Magnetic moments of SmVP4 (Pbam)

The starting structure is that of TbCrB4 (Pbam), with Tb replaced by Sm, Cr replaced by V, and B replaced by P.

VASP relaxed the atoms and the lattice in PBE, with PBE PAW potentials (P, V_pv, Sm_3), a 520 eV cutoff, Gaussian smearing of 0.1 eV and 3×2×7 k-points along the computed cell's own vectors. The spins are collinear and spin–orbit coupling is left out, so no moment has an orbital part. An atom's moment is the part within a sphere round it, so the atoms' moments needn't add up to the cell's. In a test, such moments on V to Ni lay typically 0.2 to 0.4 μB from measured ordered moments. In a test, a search of spin orders like the one below ended with antiparallel spins for three in four known antiferromagnets, and with parallel ones for seven in eight ferromagnets.

Computing times, on virtual CPUs of a shared Intel Xeon server
Method | k-points | Work | Runs | Total CPU time
PBE (VASP) | 3×2×7 | 1 cell of 24 atoms, relaxed | 16 | 6.4 h
A total includes any relaxation, mostly from another method's geometry, and further runs for band edges, spin states, other properties or references, whose cells and meshes can differ.

A machine-learned potential finds that the relaxed structure, once disturbed, distorts and gains about 86 meV per atom or more. The atoms moved far, or the cell changed much in shape, as it relaxed. So its bonds may not be those of the starting structure. The 4f electrons of Sm are frozen in the core, as in Sm³⁺, so no computed moment includes theirs. By Hund's rules the free ion has 0.71 μB, from spin and orbit together, and a crystal's field can lower that. The PBE formation energy is against the pure elements, each relaxed by the same method, and has no fitted corrections. In a test on known compounds, such values lay typically 0.05 eV per atom from measured enthalpies, and over 0.18 in one case of ten. It doesn't show whether the crystal is stable against other compounds.

The crystal is orthorhombic (Pbam). Its 24-atom cell in fractional coordinates:
a, b, c = 8.746, 13.347, 3.638 Å; α, β, γ = 90°, 90°, 90°
P 0.8508 0.239 0.5
P 0.1492 0.761 0.5
P 0.3508 0.261 0.5
P 0.6492 0.739 0.5
P 0.9188 0.0772 0.5
P 0.0812 0.9228 0.5
P 0.4188 0.4228 0.5
P 0.5812 0.5772 0.5
P 0.8195 0.459 0.5
P 0.1805 0.541 0.5
P 0.3195 0.041 0.5
P 0.6805 0.959 0.5
P 0.0436 0.3729 0.5
P 0.9564 0.6271 0.5
P 0.5436 0.1271 0.5
P 0.4564 0.8729 0.5
V 0.7323 0.0838 0
V 0.2677 0.9162 0
V 0.2323 0.4162 0
V 0.7677 0.5838 0
Sm 0.6227 0.3275 0
Sm 0.3773 0.6725 0
Sm 0.1227 0.1725 0
Sm 0.8773 0.8275 0

Spin moments in μB, without the 4f electrons of Sm, in the same order of atoms:
PBE: 0.00 0.00 0.00 0.00 −0.03 −0.03 0.03 0.03 0.02 0.02 −0.02 −0.02 0.01 0.01 −0.01 −0.01 1.24 1.24 −1.24 −1.24 0.02 0.02 −0.02 −0.02

Property | Method and value
Net spin moment of the 24-atom cell, without the 4f electrons of Sm | PBE gives 0.00 μB
Formation energy | PBE gives −0.527 eV/atom
Volume | PBE gives 17.69 Å³ per atom

In PBE the state given has antiparallel spins that cancel, and no gap or one of under 0.1 eV. Its spins started with sizes of 2.5 μB on V. The crystal was first relaxed from a start with parallel spins, and two other patterns of signs were then tried at that geometry. The lower lay 5 meV per atom of V below the first state, so it was relaxed in its turn and is the one given. The first had parallel spins, with a net moment of 4.55 μB for this cell. So small a difference leaves the true order open. The relaxation kept the symmetry of the atoms and their starting spins. Any distortions of under 0.02 Å were then averaged out.